Magnetic moments of BaNi4Sn2 (I4/mcm)

The starting structure is that of SrCu4Sn2 (I4/mcm), with Cu replaced by Ni, and Sr replaced by Ba.

Method
VASP relaxed the atoms and the lattice in PBE, with PBE PAW potentials (Ni_pv, Sn_d, Ba_sv_GW), a 520 eV cutoff, Gaussian smearing of 0.1 eV and 5×5×5 k-points along the computed cell's own vectors. The spins are collinear and spin–orbit coupling is left out, so no moment has an orbital part. An atom's moment is the part within a sphere round it, so the atoms' moments needn't add up to the cell's.

Computing times, on virtual CPUs of a shared server
Method | k-points | Work | Runs | Total CPU time
PBE (VASP) | 5×5×5 | 1 cell of 14 atoms, relaxed | 6 | 9.1 h
A total includes any relaxation, mostly from another method's geometry, and further runs for band edges, spin states, other properties or references, whose cells and meshes can differ.

The PBE formation energy is against the pure elements, each relaxed by the same method, and has no fitted corrections. In a test on known compounds, such values lay typically 0.05 eV per atom from measured enthalpies, and over 0.18 in one case of ten. It doesn't show whether the crystal is stable against other compounds.

Results
Property | Method and value
Net spin moment of the 14-atom cell | PBE gives 0.00 μB
Formation energy | PBE gives −0.275 eV/atom
Volume | PBE gives 18.02 Å³ per atom

In PBE the state given has no atom with a moment of 0.1 μB or more, and no gap or one of under 0.1 eV. Its spins started with sizes of 1.5 μB on Ni. The crystal was first relaxed from a start with parallel spins, and two other patterns of signs were then tried at that geometry. Both ended with much the same moments as the first. An order that wasn't tried may lie lower. The relaxation kept the symmetry of the atoms and their starting spins. Any distortions of under 0.02 Å were then averaged out.

Structure
The crystal is tetragonal, I4/mcm (No. 140), with a = 8.051 Å, c = 7.786 Å. These and the sites are of the conventional cell, and the computed one has 14 atoms.

Element | Site | Position | Spin moment in PBE (μB)
Ni | 16l | 0.3685, 0.1315, 0.1595 | 0.00
Sn | 8h | 0.1617, 0.3383, 0 | 0.00
Ba | 4a | 0, 0, 1/4 | 0.00